Relaxed structures: Mg4NbPd5

One point defect at a time was put into Mg4NbPd5: Nb vacancy; Pd vacancy (site 2 of 3). The perfect cell has 40 atoms. Its lattice was held, and the atoms relaxed.

A neutral Nb vacancy in Mg4NbPd5 (P4/mmm), 40-atom cell, relaxed in r2SCAN:
{"group": "I4/mmm", "cell": {"a": 5.965, "c": 35.361}, "sites": [["Mg", "4e", 0, 0, 0.1031], ["Mg", "4e", 0, 0, 0.2], ["Mg", "4e", 0, 0, 0.2993], ["Mg", "4e", 0, 0, 0.4024], ["Mg", "8g", 0, 0.5, 0.1013], ["Mg", "8g", 0, 0.5, 0.2004], ["Nb", "2b", 0, 0, 0.5], ["Nb", "4c", 0, 0.5, 0], ["Pd", "8f", 0.25, 0.25, 0.25], ["Pd", "16m", 0.2409, 0.2409, 0.0496], ["Pd", "16m", 0.247, 0.247, 0.3493]]}

A neutral Nb vacancy in Mg4NbPd5 (P4/mmm), 40-atom cell, relaxed in PBEsol:
{"group": "I4/mmm", "cell": {"a": 5.874, "c": 36.015}, "sites": [["Mg", "4e", 0, 0, 0.1026], ["Mg", "4e", 0, 0, 0.1998], ["Mg", "4e", 0, 0, 0.2994], ["Mg", "4e", 0, 0, 0.4026], ["Mg", "8g", 0, 0.5, 0.101], ["Mg", "8g", 0, 0.5, 0.2003], ["Nb", "2b", 0, 0, 0.5], ["Nb", "4c", 0, 0.5, 0], ["Pd", "8f", 0.25, 0.25, 0.25], ["Pd", "16m", 0.2413, 0.2413, 0.0491], ["Pd", "16m", 0.2471, 0.2471, 0.3496]]}

A neutral Pd vacancy (site 2 of 3) in Mg4NbPd5 (P4/mmm), 40-atom cell, relaxed in r2SCAN:
{"group": "I4mm", "cell": {"a": 5.965, "c": 35.361}, "sites": [["Mg", "8c", 0.2474, 0.2474, 0.3517], ["Mg", "8c", 0.2495, 0.2495, 0.9504], ["Mg", "8c", 0.2498, 0.2498, 0.049], ["Mg", "8c", 0.2498, 0.2498, 0.1478], ["Nb", "8c", 0.2494, 0.2494, 0.251], ["Pd", "2a", 0, 0, 0.0983], ["Pd", "2a", 0, 0, 0.1988], ["Pd", "2a", 0, 0, 0.4017], ["Pd", "2a", 0, 0, 0.4996], ["Pd", "2a", 0, 0, 0.5982], ["Pd", "2a", 0, 0, 0.6987], ["Pd", "2a", 0, 0, 0.8042], ["Pd", "2a", 0, 0, 0.9009], ["Pd", "2a", 0, 0, 0.9996], ["Pd", "4b", 0, 0.5, 0.0983], ["Pd", "4b", 0, 0.5, 0.1976], ["Pd", "4b", 0, 0.5, 0.3028], ["Pd", "4b", 0, 0.5, 0.4006], ["Pd", "4b", 0, 0.5, 0.4996]]}

A neutral Pd vacancy (site 2 of 3) in Mg4NbPd5 (P4/mmm), 40-atom cell, relaxed in PBEsol:
{"group": "I4mm", "cell": {"a": 5.874, "c": 36.015}, "sites": [["Mg", "8c", 0.2478, 0.2478, 0.3513], ["Mg", "8c", 0.2495, 0.2495, 0.9502], ["Mg", "8c", 0.2498, 0.2498, 0.0491], ["Mg", "8c", 0.2499, 0.2499, 0.1482], ["Nb", "8c", 0.2498, 0.2498, 0.2509], ["Pd", "2a", 0, 0, 0.0987], ["Pd", "2a", 0, 0, 0.1993], ["Pd", "2a", 0, 0, 0.4011], ["Pd", "2a", 0, 0, 0.4995], ["Pd", "2a", 0, 0, 0.5985], ["Pd", "2a", 0, 0, 0.6994], ["Pd", "2a", 0, 0, 0.8031], ["Pd", "2a", 0, 0, 0.9005], ["Pd", "2a", 0, 0, 0.9997], ["Pd", "4b", 0, 0.5, 0.0988], ["Pd", "4b", 0, 0.5, 0.1986], ["Pd", "4b", 0, 0.5, 0.3021], ["Pd", "4b", 0, 0.5, 0.4002], ["Pd", "4b", 0, 0.5, 0.4996]]}
